Relaxed structures: CaZn2GaSi

Films of CaZn2GaSi with (100) faces were cut to different thicknesses. Each has the bulk's composition, and bare surfaces. Indices refer to the conventional cell of the ordered crystal (I-4m2). The in-plane lattice was held at the bulk's, and all atoms relaxed.

CaZn2GaSi (I-4m2), relaxed in PBEsol:
{"group": "I-4m2", "cell": {"a": 4.034, "c": 11.008}, "sites": [["Ca", "2a", 0, 0, 0], ["Ga", "2d", 0, 0.5, 0.75], ["Si", "2c", 0, 0.5, 0.25], ["Zn", "4e", 0, 0, 0.3904]]}

CaZn2GaSi (I-4m2), relaxed in r2SCAN+SOC:
{"group": "I-4m2", "cell": {"a": 4.059, "c": 11.064}, "sites": [["Ca", "2a", 0, 0, 0], ["Ga", "2d", 0, 0.5, 0.75], ["Si", "2c", 0, 0.5, 0.25], ["Zn", "4e", 0, 0, 0.39]]}

The (100) surface of CaZn2GaSi (I-4m2), 4.0 Å film, relaxed in r2SCAN:
10
Lattice="11.0652 0 0 0 4.0593 0 0 0 15.0084" pbc="T T F"
Ga 2.94 0 6.276
Zn 1.164 2.03 6.338
Zn 9.682 2.03 6.476
Ca 5.655 2.03 6.592
Si 8.222 0 6.729
Si 2.689 2.03 8.28
Ca 0.122 0 8.417
Zn 4.149 0 8.532
Zn 6.697 0 8.67
Ga 8.473 2.03 8.732

The (100) surface of CaZn2GaSi (I-4m2), 4.0 Å film, relaxed in PBEsol:
10
Lattice="11.008 0 0 0 4.0338 0 0 0 15.0084" pbc="T T F"
Ga 2.931 0 6.258
Zn 1.156 2.017 6.323
Zn 9.626 2.017 6.482
Ca 5.632 2.017 6.619
Si 8.174 0 6.735
Si 2.67 2.017 8.274
Ca 0.128 0 8.389
Zn 4.122 0 8.526
Zn 6.66 0 8.686
Ga 8.435 2.017 8.75

The (100) surface of CaZn2GaSi (I-4m2), 4.0 Å film, relaxed in r2SCAN+SOC:
10
Lattice="11.0637 0 0 0 4.0588 0 0 0 15.0084" pbc="T T F"
Ga 2.938 0 6.279
Zn 1.165 2.029 6.337
Zn 9.682 2.029 6.475
Ca 5.653 2.029 6.594
Si 8.222 0 6.729
Si 2.69 2.029 8.28
Ca 0.121 0 8.414
Zn 4.15 0 8.534
Zn 6.696 0 8.671
Ga 8.47 2.029 8.729

The (100) surface of CaZn2GaSi (I-4m2), 6.0 Å film, relaxed in r2SCAN:
15
Lattice="11.0652 0 0 0 4.0593 0 0 0 17.0168" pbc="T T F"
Si 8.18 0 6.288
Zn 9.652 2.03 6.291
Ca 5.846 2.03 6.444
Ga 2.761 0 6.626
Zn 1.074 2.03 6.569
Zn 4.515 0 8.508
Zn 6.951 0 8.508
Ca 10.757 0 8.508
Si 2.858 2.03 8.508
Ga 8.416 2.03 8.508
Ga 2.761 0 10.391
Zn 1.074 2.03 10.448
Ca 5.846 2.03 10.573
Si 8.18 0 10.729
Zn 9.652 2.03 10.726

The (100) surface of CaZn2GaSi (I-4m2), 6.0 Å film, relaxed in PBEsol:
15
Lattice="11.008 0 0 0 4.0338 0 0 0 17.0168" pbc="T T F"
Si 8.132 0 6.307
Zn 9.609 2.017 6.296
Ca 5.799 2.017 6.463
Ga 2.76 0 6.58
Zn 1.082 2.017 6.569
Zn 4.471 0 8.508
Zn 6.9 0 8.508
Ca 10.722 0 8.508
Si 2.831 2.017 8.508
Ga 8.377 2.017 8.508
Ga 2.76 0 10.436
Zn 1.082 2.017 10.448
Ca 5.799 2.017 10.554
Si 8.132 0 10.71
Zn 9.609 2.017 10.721

The (100) surface of CaZn2GaSi (I-4m2), 6.0 Å film, relaxed in r2SCAN+SOC:
15
Lattice="11.0637 0 0 0 4.0588 0 0 0 17.0168" pbc="T T F"
Si 8.179 0 6.291
Zn 9.652 2.029 6.293
Ca 5.842 2.029 6.444
Ga 2.763 0 6.618
Zn 1.076 2.029 6.568
Zn 4.51 0 8.508
Zn 6.946 0 8.508
Ca 10.759 0 8.508
Si 2.857 2.029 8.508
Ga 8.413 2.029 8.508
Ga 2.763 0 10.399
Zn 1.076 2.029 10.449
Ca 5.842 2.029 10.573
Si 8.179 0 10.726
Zn 9.652 2.029 10.724

The (100) surface of CaZn2GaSi (I-4m2), 8.0 Å film, relaxed in r2SCAN:
20
Lattice="11.0652 0 0 0 4.0593 0 0 0 19.0252" pbc="T T F"
Zn 1.185 2.03 6.213
Zn 9.752 2.03 6.186
Ga 2.931 0 6.38
Si 8.184 0 6.552
Ca 5.621 2.03 6.551
Si 2.722 2.03 8.212
Ca 11.04 0 8.31
Ga 8.365 2.03 8.337
Zn 4.269 0 8.591
Zn 6.79 0 8.685
Zn 1.257 2.03 10.341
Zn 9.802 2.03 10.434
Ga 2.832 0 10.688
Ca 5.508 2.03 10.715
Si 8.255 0 10.813
Ca 0.089 0 12.474
Si 2.651 2.03 12.473
Ga 8.463 2.03 12.645
Zn 4.219 0 12.839
Zn 6.717 0 12.812

The (100) surface of CaZn2GaSi (I-4m2), 8.0 Å film, relaxed in PBEsol:
20
Lattice="11.008 0 0 0 4.0338 0 0 0 19.0252" pbc="T T F"
Zn 9.684 2.017 6.223
Zn 1.17 2.017 6.252
Ga 2.904 0 6.373
Si 8.141 0 6.564
Ca 5.615 2.017 6.574
Si 2.725 2.017 8.244
Ca 10.972 0 8.327
Ga 8.318 2.017 8.389
Zn 4.265 0 8.566
Zn 6.75 0 8.688
Zn 1.246 2.017 10.337
Zn 9.769 2.017 10.459
Ga 2.814 0 10.636
Ca 5.468 2.017 10.698
Si 8.229 0 10.782
Ca 0.111 0 12.451
Si 2.637 2.017 12.461
Ga 8.408 2.017 12.652
Zn 4.18 0 12.802
Zn 6.674 0 12.774

The (100) surface of CaZn2GaSi (I-4m2), 8.0 Å film, relaxed in r2SCAN+SOC:
20
Lattice="11.0637 0 0 0 4.0588 0 0 0 19.0252" pbc="T T F"
Zn 1.185 2.029 6.214
Zn 9.751 2.029 6.187
Ga 2.93 0 6.38
Si 8.182 0 6.552
Ca 5.62 2.029 6.55
Si 2.722 2.029 8.213
Ca 11.039 0 8.31
Ga 8.363 2.029 8.338
Zn 4.269 0 8.591
Zn 6.788 0 8.684
Zn 1.256 2.029 10.341
Zn 9.801 2.029 10.435
Ga 2.831 0 10.687
Ca 5.508 2.029 10.716
Si 8.254 0 10.812
Ca 0.089 0 12.475
Si 2.65 2.029 12.473
Ga 8.462 2.029 12.645
Zn 4.219 0 12.838
Zn 6.717 0 12.811
